Monoclinic Mn3P2O10 from first principles

The starting structure is that of CoV2P2O10 (P21/c), with V replaced by Mn, and Co replaced by Mn.

VASP relaxed the atoms and the lattice in PBE+U, with PBE PAW potentials (O, P, Mn_pv), a 520 eV cutoff, Gaussian smearing of 0.05 eV, U = 3.9 eV on Mn d and 4×3×3 k-points along the computed cell's own vectors. r2SCAN was run once at that geometry, with no U, from the same starting spins. The spins are collinear and spin–orbit coupling is left out, so no moment has an orbital part. An atom's moment is the part within a sphere round it, so the atoms' moments needn't add up to the cell's. In a test, such moments on V to Ni lay typically 0.2 to 0.4 μB from measured ordered moments. In a test, a search of spin orders like the one below ended with antiparallel spins for three in four known antiferromagnets, and with parallel ones for seven in eight ferromagnets.

Computing times, on virtual CPUs of a shared server
Method | k-points | Work | Runs | Total CPU time
PBE+U (VASP) | 4×3×3 | 1 cell of 30 atoms, relaxed | 6 | 4.6 h
r2SCAN (VASP) | 4×3×3 | 1 cell of 30 atoms, fixed geometry | 1 | 88 min
A total includes any relaxation, mostly from another method's geometry, and further runs for band edges, spin states, other properties or references, whose cells and meshes can differ.

In a metal, r2SCAN tends to overstate moments. The PBE+U formation energy is against the pure elements, each relaxed by the same method but with no U on Mn. It includes the fitted corrections of Wang et al. (2021) that the Materials Project uses: −0.687 eV for each O and −1.668 eV for each Mn. In a test on known compounds, such values lay typically 0.05 eV per atom from measured enthalpies, and over 0.18 in one case of ten. It doesn't show whether the crystal is stable against other compounds.

The crystal is monoclinic, P21/c (No. 14), with a = 6.282 Å, b = 7.790 Å, c = 7.266 Å, β = 91.1°. These and the sites are of the conventional cell, and the computed one has 30 atoms.

Element | Site | Position | Spin moment in PBE+U (μB) | Spin moment in r2SCAN (μB)
O | 4e | 0.0657, 0.7516, 0.1307 | −0.05 | −0.01
O | 4e | 0.5495, 0.2318, 0.3461 | −0.05 | −0.01
O | 4e | 0.7491, 0.4838, 0.0507 | −0.03 | 0.02
O | 4e | 0.2140, 0.4959, 0.2954 | −0.03 | 0.00
O | 4e | 0.2181, 0.1538, 0.1013 | −0.16 | −0.06
P | 4e | 0.2522, 0.6183, 0.1290 | 0.02 | 0.02
Mn | 4e | 0.2468, 0.2216, 0.3572 | 3.69 | 3.45
Mn | 2a | 0, 0, 0 | 3.97 | 3.84

Property | Method and value
Net spin moment of the 30-atom cell | PBE+U gives 22.00 μB, r2SCAN gives 22.00 μB
Formation energy | PBE+U gives −2.265 eV/atom
Volume | PBE+U gives 11.85 Å³ per atom

In PBE+U the state given has parallel spins, and no gap or one of under 0.1 eV. Its spins started with sizes of 5 μB on Mn. The crystal was first relaxed from a start with parallel spins, and two other patterns of signs were then tried at that geometry. The first state is the one given. The nearest other had antiparallel spins that don't cancel, with a net moment of 6.00 μB for this cell, and lay 34 meV per atom of Mn above it. An order that wasn't tried may lie lower. The relaxation kept the symmetry of the atoms and their starting spins. Any distortions of under 0.02 Å were then averaged out.